Computed properties of CsAlSeTe (Fmmm)

This crystal was derived from KAlSeTe (Fmmm; itself made from NaAlTe2 by substitution) by replacing K by Cs.

PBE: plane-wave DFT (VASP), gave the structure
HSE06@PBE: hybrid DFT (GPAW), at the PBE geometry
PET-MAD-S 1.6: machine-learned potential, relaxed for itself
revTPSS: meta-GGA DFT (VASP), at the PBE geometry

Computing times, on virtual CPUs of a shared server
Method | k-points | One run
PBE (VASP) | 7×7×7 | not given
revTPSS (VASP) | 7×7×7 | not given
HSE06@PBE (GPAW) | 4×4×4 | 8.3 min on 4 CPUs
PET-MAD-S 1.6 | n/a | under 1 s on 1 CPU
One run is the wall time to compute the 8-atom cell from scratch, at fixed geometry with those k-points, plus any analysis of its bands, orbitals and charges, which differs between methods.

Spin-orbit coupling is left out of the properties listed below, though the crystal holds Te.

The crystal is orthorhombic (Fmmm). Its primitive cell in fractional coordinates:
a, b, c = 9.048, 7.452, 7.127 Å; α, β, γ = 76.69°, 53.27°, 50.04°
Al 0.266 0.734 0.734
Al 0.734 0.266 0.266
Cs 0.25 0.25 0.25
Cs 0.75 0.75 0.75
Se 0.3616 0.3616 0.6384
Se 0.6384 0.6384 0.3616
Te 0.1569 0.8431 0.1569
Te 0.8431 0.1569 0.8431

Al has 2 Se at 2.45 and 2 Te at 2.69 Å.

Property | Method and value
Band gap (eV) | PBE gives 2.16, HSE06@PBE gives 2.90, revTPSS gives 2.35
Formation energy (eV/atom) | PBE gives −0.945, PET-MAD-S 1.6 gives −1.146
Volume per atom (Å³) | PBE gives 35.73, PET-MAD-S 1.6 gives 34.55
Bulk modulus (GPa) | PET-MAD-S 1.6 gives 21

In PBE the gap is indirect; the valence edge is mainly Te p and Se p.

At 0 K, PET-MAD-S 1.6 finds no imaginary vibration in a supercell of 64 atoms.